Monoclinic In8Se7S from first principles

The starting structure is that of InSe (P6_3/mmc), with 1/8 of the Se replaced by S in one ordered arrangement.

The geometry is from r2SCAN+D3(BJ) (VASP, 450 eV cutoff) under symmetry constraints. Values from PBE+D3(BJ) (VASP) and the machine-learned potential PET-OMAD-S+D3(BJ) follow a separate relaxation.

Computing times, on virtual CPUs of a shared server
Method | k-points | One run
r2SCAN+D3(BJ) (VASP) | 3×6×2 | not given
r2SCAN+D3(BJ) (GPAW) | 3×6×2 | 7.4 min on 8 CPUs
PBE+D3(BJ) (VASP) | 3×6×2 | not given
PET-OMAD-S+D3(BJ) | n/a | under 1 s on 1 CPU
One run is the wall time to compute the 16-atom cell from scratch, at fixed geometry with those k-points, plus any analysis of its bands, orbitals and charges, which differs between methods.

The formation energy's elemental references include the S8 molecule.

Property | r2SCAN+D3(BJ) | PBE+D3(BJ) | PET-OMAD-S+D3(BJ)
Formation energy (eV/atom) | −0.672 | −0.487 | −0.445
Bulk modulus (GPa) | n/a | 27 | 35
Shear modulus (GPa) | n/a | 14 | 16

At 0 K, PBE+D3(BJ) finds no imaginary vibration at the zone centre.

The crystal is monoclinic (Pm). Its primitive cell in POSCAR format:
In8Se7S
1.0
6.9311 0 -0.0004
0 4.0037 0
-0.0014 0 16.8911
S Se In
1 7 8
Direct
0.6667 0 0.9006
0.1661 0.5 0.5947
0.8327 0.5 0.0908
0.8333 0.5 0.4071
0.1671 0.5 0.9093
0.6672 0 0.594
0.3337 0 0.0913
0.3332 0 0.4068
0.1663 0.5 0.3313
0.8296 0.5 0.8353
0.8324 0.5 0.6701
0.1661 0.5 0.1664
0.6669 0 0.3315
0.3375 0 0.8345
0.3342 0 0.6696
0.6671 0 0.1666